Li2Pd3SN8 (R-3m)

Li2Pd3SN8 was derived from Li2Pd3TeO8 (R-3m; itself made from Li2Ni3TeO8 by substitution) by replacing Te by S, then replacing O by N.

How was it computed?
We optimised the atoms and lattice with plane-wave PBE, keeping the symmetry. For comparison we relaxed it with the machine-learned potential MACE-MPA-0.

Computing times, on virtual CPUs of a shared Intel Xeon (Granite Rapids) server
Method | k-points | One run
PBE | 7×7×7 | 82 s on 1 CPU
r2SCAN | 7×7×7 | 7 min on 1 CPU
MACE-MPA-0 | n/a | under 1 s on 1 CPU
One run is the wall time to compute the 14-atom cell from scratch, at fixed geometry with those k-points, plus any analysis of its bands, orbitals and charges, which differs between methods.

The density of states is a broadened average over interpolated bands, and can be 20% or more from the value at the Fermi level itself. The formation energy's elemental references include the S8 molecule.

Where are the atoms?
The crystal is trigonal (R-3m). Its primitive cell in fractional coordinates:
a, b, c = 5.887, 5.887, 5.887 Å; α, β, γ = 62.41°, 62.41°, 62.41°
Li 0.1198 0.1198 0.1198
Li 0.8802 0.8802 0.8802
N 0.2622 0.2622 0.2622
N 0.2907 0.2907 0.6958
N 0.2907 0.6958 0.2907
N 0.6958 0.2907 0.2907
N 0.3042 0.7093 0.7093
N 0.7093 0.3042 0.7093
N 0.7093 0.7093 0.3042
N 0.7378 0.7378 0.7378
Pd 0 0.5 0.5
Pd 0.5 0 0.5
Pd 0.5 0.5 0
S 0.5 0.5 0.5

What does the calculation predict?
Method | Formation energy (eV/atom) | Volume per atom (Å³) | Bulk modulus (GPa) | Density of states within 0.4 eV of E_F (states/eV per atom)
PBE | 0.853 | 10.86 | n/a | 0.59
MACE-MPA-0 | 0.898 | 10.54 | 96 | n/a

It has no band gap in PBE, and the states at the Fermi level are mainly N p.

What is known of its stability?
At 0 K, MACE-MPA-0 finds no imaginary vibration at the zone centre. In PBE it is unstable against its elements.